Relaxed structures: Pt2CuAl2

In Pt2CuAl2, one Pt atom in 12 (next to 5 Al, 3 Cu and 3 Pt) was replaced by Li, Co or Ru. All runs used one cell of 30 atoms, in which the atoms and the lattice relaxed.

Li substituting for Pt (next to 5 Al, 3 Cu and 3 Pt) in Pt2CuAl2 (P3m1), 1 in 12, relaxed in PBEsol (VASP):
{"group": "P31m", "cell": {"a": 7.182, "c": 10.354}, "sites": [["Al", "1a", 0, 0, 0.3088], ["Al", "1a", 0, 0, 0.8169], ["Al", "2b", "1/3", "2/3", 0.3136], ["Al", "2b", "1/3", "2/3", 0.8126], ["Al", "3c", 0, 0.3343, 0.0197], ["Al", "3c", 0, 0.3412, 0.5111], ["Cu", "3c", 0, 0.6664, 0.1801], ["Cu", "3c", 0, 0.6835, 0.6765], ["Li", "1a", 0, 0, 0.5646], ["Pt", "1a", 0, 0, 0.0719], ["Pt", "2b", "1/3", "2/3", 0.074], ["Pt", "2b", "1/3", "2/3", 0.5753], ["Pt", "3c", 0, 0.6666, 0.9181], ["Pt", "3c", 0, 0.6818, 0.4235]]}

Co substituting for Pt (next to 5 Al, 3 Cu and 3 Pt) in Pt2CuAl2 (P3m1), 1 in 12, relaxed in PBEsol (VASP):
{"group": "P31m", "cell": {"a": 7.178, "c": 10.277}, "sites": [["Al", "1a", 0, 0, 0.3161], ["Al", "1a", 0, 0, 0.8007], ["Al", "2b", "1/3", "2/3", 0.3139], ["Al", "2b", "1/3", "2/3", 0.8131], ["Al", "3c", 0, 0.3261, 0.5258], ["Al", "3c", 0, 0.3333, 0.0166], ["Co", "1a", 0, 0, 0.5598], ["Cu", "3c", 0, 0.6654, 0.1786], ["Cu", "3c", 0, 0.6857, 0.6739], ["Pt", "1a", 0, 0, 0.0745], ["Pt", "2b", "1/3", "2/3", 0.0727], ["Pt", "2b", "1/3", "2/3", 0.5747], ["Pt", "3c", 0, 0.6685, 0.9166], ["Pt", "3c", 0, 0.6693, 0.4219]]}

Ru substituting for Pt (next to 5 Al, 3 Cu and 3 Pt) in Pt2CuAl2 (P3m1), 1 in 12, relaxed in PBEsol (VASP):
{"group": "P31m", "cell": {"a": 7.218, "c": 10.282}, "sites": [["Al", "1a", 0, 0, 0.315], ["Al", "1a", 0, 0, 0.8082], ["Al", "2b", "1/3", "2/3", 0.3131], ["Al", "2b", "1/3", "2/3", 0.8154], ["Al", "3c", 0, 0.333, 0.5183], ["Al", "3c", 0, 0.3332, 0.0185], ["Cu", "3c", 0, 0.6651, 0.1775], ["Cu", "3c", 0, 0.6756, 0.6751], ["Pt", "1a", 0, 0, 0.0744], ["Pt", "2b", "1/3", "2/3", 0.0722], ["Pt", "2b", "1/3", "2/3", 0.5765], ["Pt", "3c", 0, 0.6639, 0.4209], ["Pt", "3c", 0, 0.6679, 0.9174], ["Ru", "1a", 0, 0, 0.5649]]}
